Relaxed structures: Mg6CdZnO8

One point defect at a time was put into Mg6CdZnO8: Cd-on-Mg antisite (site 1 of 3); Cd-on-Mg antisite (site 2 of 3); Mg vacancy (site 3 of 3). The perfect cell has 32 atoms. Its lattice was held, and the atoms relaxed.

Mg6CdZnO8 (P4/mmm), relaxed in PBE (VASP):
{"group": "P4/mmm", "cell": {"a": 4.364, "c": 8.68}, "sites": [["Cd", "1c", 0.5, 0.5, 0], ["Mg", "1b", 0, 0, 0.5], ["Mg", "1d", 0.5, 0.5, 0.5], ["Mg", "4i", 0, 0.5, 0.2558], ["O", "2e", 0, 0.5, 0.5], ["O", "2f", 0, 0.5, 0], ["O", "2g", 0, 0, 0.2532], ["O", "2h", 0.5, 0.5, 0.2671], ["Zn", "1a", 0, 0, 0]]}

A neutral Cd-on-Mg antisite (site 1 of 3) in Mg6CdZnO8 (P4/mmm), 32-atom cell, relaxed in PBE (VASP):
{"group": "I4/mmm", "cell": {"a": 6.171, "c": 17.36}, "sites": [["Cd", "2a", 0, 0, 0], ["Cd", "4d", 0, 0.5, 0.25], ["Mg", "2b", 0, 0, 0.5], ["Mg", "4c", 0, 0.5, 0], ["Mg", "16m", 0.2482, 0.2482, 0.3763], ["O", "4e", 0, 0, 0.1313], ["O", "4e", 0, 0, 0.3743], ["O", "8f", 0.25, 0.25, 0.25], ["O", "8g", 0, 0.5, 0.1163], ["O", "8h", 0.2376, 0.2376, 0.5], ["Zn", "4e", 0, 0, 0.2514]]}

A neutral Cd-on-Mg antisite (site 2 of 3) in Mg6CdZnO8 (P4/mmm), 32-atom cell, relaxed in PBE (VASP):
{"group": "I4/mmm", "cell": {"a": 6.171, "c": 17.36}, "sites": [["Cd", "2b", 0, 0, 0.5], ["Cd", "4e", 0, 0, 0.2471], ["Mg", "2a", 0, 0, 0], ["Mg", "4c", 0, 0.5, 0], ["Mg", "16m", 0.2485, 0.2485, 0.1234], ["O", "4e", 0, 0, 0.1173], ["O", "4e", 0, 0, 0.3753], ["O", "8f", 0.25, 0.25, 0.25], ["O", "8g", 0, 0.5, 0.1232], ["O", "8h", 0.2377, 0.2377, 0], ["Zn", "4d", 0, 0.5, 0.25]]}

A neutral Mg vacancy (site 3 of 3) in Mg6CdZnO8 (P4/mmm), 32-atom cell, spin-polarized, relaxed in PBE (VASP):
31
Lattice="-4.3636 4.3636 0 -4.3636 -4.3636 0 4.3636 0 8.6798" pbc="T T T"
Zn -4.364 -4.312 0.089
Cd -6.506 -2.182 0.074
Cd -2.222 -2.182 0.074
Zn -4.364 -0.052 0.089
O 0 -0.119 2.156
Mg -6.545 0 2.234
Mg -2.182 0 2.234
O -4.364 0.119 2.156
Mg -4.364 2.182 2.246
O -2.037 -2.182 2.288
O -2.326 2.182 2.288
Mg -2.258 -2.182 4.301
Mg -4.364 -0.065 4.273
O -6.545 0 4.335
O -2.182 0 4.335
Mg 0 0.065 4.273
Mg -2.106 2.182 4.301
O 0 -2.182 4.357
O 0 2.182 4.483
O -2.184 -2.182 6.417
Mg 0 -2.182 6.397
O -2.18 2.182 6.417
O -4.364 -0.006 6.497
Mg -2.182 0 6.451
O 0 0.006 6.497
Mg 2.182 0 6.451
Mg 0 2.182 6.516
O 0 -2.182 8.444
O 0 2.182 8.63
O -2.182 0 8.677
O 2.182 0 8.677
